Monoclinic Mg2Ge2SbAs3 from first principles

This crystal was derived from MgGeAs2 (I-42d) by replacing 25% of the As by Sb in an ordered pattern.

Method
HSE06: hybrid DFT (VASP), gave the structure
r2SCAN: meta-GGA DFT (VASP), relaxed for itself

Computing times, on virtual CPUs of a shared Intel Xeon server
Method | k-points | One run
HSE06 (VASP) | 3×3×3 | 6.4 min on 6 CPUs
r2SCAN (VASP) | 5×5×5 | 3.7 min on 2 CPUs
mBEEF (VASP) | 5×5×5 | 5.4 min on 1 CPU
LC-ωPBE (VASP) | 3×3×3 | 7.1 min on 4 CPUs
One run is the wall time to compute the 8-atom cell from scratch, at fixed geometry with those k-points, plus any analysis of its bands, orbitals and charges, which differs between methods. Semilocal runs correct the energies, forces and stresses of HSE06 (VASP) for a coarse k-mesh, and a single run's time leaves them out.

Spin-orbit coupling is left out of the properties listed below, though the crystal holds Sb. The HSE06 k-mesh is coarse, which can put its gap about 0.05 eV off.

Structure
The crystal is monoclinic (C2). Its primitive cell in JSON:
{"lattice_angstrom": [[-3.1032, 3.0182, 5.7016], [3.0035, -3.0182, 5.6483], [3.1032, 3.0182, -5.7016]], "species": ["Mg", "Mg", "Ge", "Ge", "Sb", "As", "As", "As"], "fractional": [[0.757, 0.2269, 0.5013], [0.0245, 0.0231, 0.0302], [0.2356, 0.7572, 0.4989], [0.4917, 0.4928, 0.9783], [0.6057, 0.625, 0.4807], [0.3715, 0.8459, 0.9667], [0.1433, 0.125, 0.5183], [0.8708, 0.4041, 0.0256]]}

Stability
At 0 K, the machine-learned potential PET-OMat-S+D3(BJ) finds no imaginary vibration in a supercell of 64 atoms. Its HSE06 energy of mixing from MgGeAs2 and MgGeSb2 in the I-42d structure is +13 meV/atom.

Properties
Method | Band gap (eV) | Formation energy (eV/atom) | Volume per atom (Å³)
HSE06 | 1.23 | −0.290 | 26.15
r2SCAN | 0.92 | −0.295 | 26.20

In HSE06 the gap is direct; the valence edge is mainly As p and Sb p. LC-ωPBE typically makes a semiconductor's gap 4.5 eV too wide. The hybrid LC-ωPBE in the program VASP disagrees on the band gap, giving 5.39 eV. PBEsol in the program VASP disagrees on the band gap, giving 0.46 eV.